Relaxed structures: ZnSe

The outermost plane of Se on both faces of a (110) film of ZnSe was replaced by O or Te. The film has 8 atoms in its cell. They relaxed, at the in-plane lattice that an earlier step gave it.

A (110) film of ZnSe, about 8 Å thick, relaxed in PBEsol (VASP):
8
Lattice="5.638 0 0 0 3.9867 0 0 0 18.9806" pbc="T T F"
Se 4.208 0 6.307
Zn 3.107 1.993 7.013
Zn 5.497 0 8.352
Se 1.284 1.993 8.56
Se 4.103 0 10.421
Zn 2.678 1.993 10.628
Zn 0.288 0 11.968
Se 1.389 1.993 12.674

A (110) film of ZnSe, about 8 Å thick, with O for the outermost Se, relaxed in PBEsol (VASP):
8
Lattice="5.638 0 0 0 3.9867 0 0 0 19.3625" pbc="T T F"
O 3.967 0 7.344
Zn 3.423 1.993 7.457
Zn 5.444 0 8.576
Se 1.261 1.993 8.591
Se 4.08 0 10.771
Zn 2.625 1.993 10.787
Zn 0.604 0 11.905
O 1.148 1.993 12.019
